Relaxed structures: CuNbO3

In CuNbO3, a fraction x of the Nb atoms was replaced by Ta. Every composition used one cell of 20 atoms with 4 of these sites, and the atoms and the lattice relaxed.

CuNbO3 (C2/m), relaxed in r2SCAN+D3(BJ):
{"group": "C2/m", "cell": {"a": 9.448, "b": 8.466, "c": 6.656, "beta": 92.09}, "sites": [["Cu", "4g", 0, 0.155, 0], ["Cu", "4i", 0.2228, 0, 0.2101], ["Nb", "4h", 0, 0.2016, 0.5], ["Nb", "4i", 0.2437, 0.5, 0.2579], ["O", "4i", 0.1283, 0, 0.4442], ["O", "4i", 0.1692, 0.5, 0.0062], ["O", "8j", 0.1011, 0.1656, 0.7664], ["O", "8j", 0.1291, 0.3388, 0.3871]]}

Cu4TaNb3O12 (C2), relaxed in PBEsol:
{"group": "C2", "cell": {"a": 9.548, "b": 8.559, "c": 6.758, "beta": 90.53}, "sites": [["Cu", "2a", 0, 0.1493, 0], ["Cu", "2a", 0, 0.8489, 0], ["Cu", "4c", 0.2132, 0.9996, 0.7987], ["Nb", "2b", 0, 0.2023, 0.5], ["Nb", "4c", 0.2499, 0.0012, 0.2739], ["O", "4c", 0.0924, 0.1633, 0.2411], ["O", "4c", 0.093, 0.8364, 0.241], ["O", "4c", 0.1284, 0.9989, 0.5569], ["O", "4c", 0.1326, 0.6614, 0.607], ["O", "4c", 0.1328, 0.3381, 0.6068], ["O", "4c", 0.189, 0.5003, 0.9765], ["Ta", "2b", 0, 0.801, 0.5]]}

Cu4TaNb3O12 (C2), relaxed in r2SCAN:
{"group": "C2", "cell": {"a": 9.535, "b": 8.543, "c": 6.747, "beta": 90.42}, "sites": [["Cu", "2a", 0, 0.1545, 0], ["Cu", "2a", 0, 0.847, 0], ["Cu", "4c", 0.2188, 0.0004, 0.2048], ["Nb", "2b", 0, 0.7978, 0.5], ["Nb", "4c", 0.2472, 0.4987, 0.2693], ["O", "4c", 0.0956, 0.8365, 0.7606], ["O", "4c", 0.0958, 0.1636, 0.7603], ["O", "4c", 0.1282, 0.0013, 0.4427], ["O", "4c", 0.1309, 0.3385, 0.3913], ["O", "4c", 0.1313, 0.6621, 0.3913], ["O", "4c", 0.1821, 0.4997, 0.0196], ["Ta", "2b", 0, 0.1989, 0.5]]}

Cu4TaNb3O12 (C2), relaxed in r2SCAN+D3(BJ):
{"group": "C2", "cell": {"a": 9.447, "b": 8.466, "c": 6.657, "beta": 92.0}, "sites": [["Cu", "2a", 0, 0.1557, 0], ["Cu", "2a", 0, 0.8457, 0], ["Cu", "4c", 0.223, 0.0003, 0.2091], ["Nb", "2b", 0, 0.7976, 0.5], ["Nb", "4c", 0.2429, 0.4988, 0.2579], ["O", "4c", 0.1009, 0.8346, 0.7659], ["O", "4c", 0.1012, 0.1655, 0.7654], ["O", "4c", 0.1278, 0.0012, 0.4433], ["O", "4c", 0.129, 0.3391, 0.3873], ["O", "4c", 0.1295, 0.6616, 0.3874], ["O", "4c", 0.1682, 0.4999, 0.0066], ["Ta", "2b", 0, 0.1992, 0.5]]}

Cu2TaNbO6 (C2/m), relaxed in PBEsol (doubtful: two programs disagree under PBEsol):
{"group": "C2/m", "cell": {"a": 9.55, "b": 8.557, "c": 6.768, "beta": 90.68}, "sites": [["Cu", "4g", 0, 0.1503, 0], ["Cu", "4i", 0.2126, 0, 0.7988], ["Nb", "4h", 0, 0.2021, 0.5], ["O", "4i", 0.1295, 0, 0.5556], ["O", "4i", 0.1897, 0.5, 0.9758], ["O", "8j", 0.0926, 0.1633, 0.2416], ["O", "8j", 0.1325, 0.3387, 0.6069], ["Ta", "4i", 0.2474, 0, 0.2755]]}

Cu2TaNbO6 (C2/m), relaxed in r2SCAN (doubtful: two programs disagree under PBEsol):
{"group": "C2/m", "cell": {"a": 9.538, "b": 8.547, "c": 6.759, "beta": 90.28}, "sites": [["Cu", "4g", 0, 0.1539, 0], ["Cu", "4i", 0.218, 0, 0.2046], ["Nb", "4h", 0, 0.2023, 0.5], ["O", "4i", 0.1296, 0, 0.4444], ["O", "4i", 0.1843, 0.5, 0.0211], ["O", "8j", 0.0955, 0.1632, 0.7598], ["O", "8j", 0.1311, 0.3387, 0.3914], ["Ta", "4i", 0.2498, 0.5, 0.2722]]}

Cu2TaNbO6 (C2/m), relaxed in r2SCAN+D3(BJ):
{"group": "C2/m", "cell": {"a": 9.455, "b": 8.478, "c": 6.674, "beta": 91.86}, "sites": [["Cu", "4g", 0, 0.1552, 0], ["Cu", "4i", 0.2217, 0, 0.209], ["Nb", "4h", 0, 0.2024, 0.5], ["O", "4i", 0.1293, 0, 0.4455], ["O", "4i", 0.1721, 0.5, 0.0091], ["O", "8j", 0.1004, 0.1649, 0.7648], ["O", "8j", 0.1292, 0.3391, 0.3876], ["Ta", "4i", 0.2456, 0.5, 0.2621]]}

Cu4Ta3NbO12 (C2), relaxed in PBEsol (doubtful: two programs disagree under PBEsol):
{"group": "C2", "cell": {"a": 9.543, "b": 8.554, "c": 6.769, "beta": 90.71}, "sites": [["Cu", "2a", 0, 0.1495, 0], ["Cu", "2a", 0, 0.8488, 0], ["Cu", "4c", 0.213, 0.9997, 0.7994], ["Nb", "2b", 0, 0.2028, 0.5], ["O", "4c", 0.0926, 0.1632, 0.2419], ["O", "4c", 0.0932, 0.8366, 0.2419], ["O", "4c", 0.1292, 0.9989, 0.5562], ["O", "4c", 0.1325, 0.6611, 0.6071], ["O", "4c", 0.1327, 0.3386, 0.6069], ["O", "4c", 0.1879, 0.5003, 0.9762], ["Ta", "2b", 0, 0.8002, 0.5], ["Ta", "4c", 0.2483, 0.001, 0.2744]]}

Cu4Ta3NbO12 (C2), relaxed in r2SCAN (doubtful: two programs disagree under PBEsol):
{"group": "C2", "cell": {"a": 9.531, "b": 8.542, "c": 6.762, "beta": 90.22}, "sites": [["Cu", "2a", 0, 0.1547, 0], ["Cu", "2a", 0, 0.8467, 0], ["Cu", "4c", 0.2182, 0.0004, 0.2038], ["Nb", "2b", 0, 0.7971, 0.5], ["O", "4c", 0.0954, 0.8369, 0.7594], ["O", "4c", 0.0957, 0.1631, 0.7591], ["O", "4c", 0.1292, 0.0013, 0.4437], ["O", "4c", 0.1309, 0.3389, 0.3915], ["O", "4c", 0.1313, 0.6616, 0.3915], ["O", "4c", 0.1831, 0.4997, 0.0212], ["Ta", "2b", 0, 0.1998, 0.5], ["Ta", "4c", 0.249, 0.4989, 0.2716]]}

Cu4Ta3NbO12 (C2), relaxed in r2SCAN+D3(BJ):
{"group": "C2", "cell": {"a": 9.453, "b": 8.476, "c": 6.676, "beta": 91.78}, "sites": [["Cu", "2a", 0, 0.1559, 0], ["Cu", "2a", 0, 0.8455, 0], ["Cu", "4c", 0.2219, 0.0003, 0.2081], ["Nb", "2b", 0, 0.797, 0.5], ["O", "4c", 0.1002, 0.8353, 0.7643], ["O", "4c", 0.1005, 0.1647, 0.7639], ["O", "4c", 0.1288, 0.0012, 0.4446], ["O", "4c", 0.1292, 0.3393, 0.3879], ["O", "4c", 0.1296, 0.6612, 0.3878], ["O", "4c", 0.1712, 0.4998, 0.0093], ["Ta", "2b", 0, 0.2, 0.5], ["Ta", "4c", 0.2449, 0.4989, 0.2619]]}

CuTaO3 (C2/m), relaxed in r2SCAN+D3(BJ):
{"group": "C2/m", "cell": {"a": 9.45, "b": 8.473, "c": 6.678, "beta": 91.7}, "sites": [["Cu", "4g", 0, 0.1553, 0], ["Cu", "4i", 0.222, 0, 0.2073], ["O", "4i", 0.1283, 0, 0.4438], ["O", "4i", 0.1702, 0.5, 0.0095], ["O", "8j", 0.1004, 0.1646, 0.7634], ["O", "8j", 0.1295, 0.339, 0.3881], ["Ta", "4h", 0, 0.2007, 0.5], ["Ta", "4i", 0.2441, 0.5, 0.2616]]}
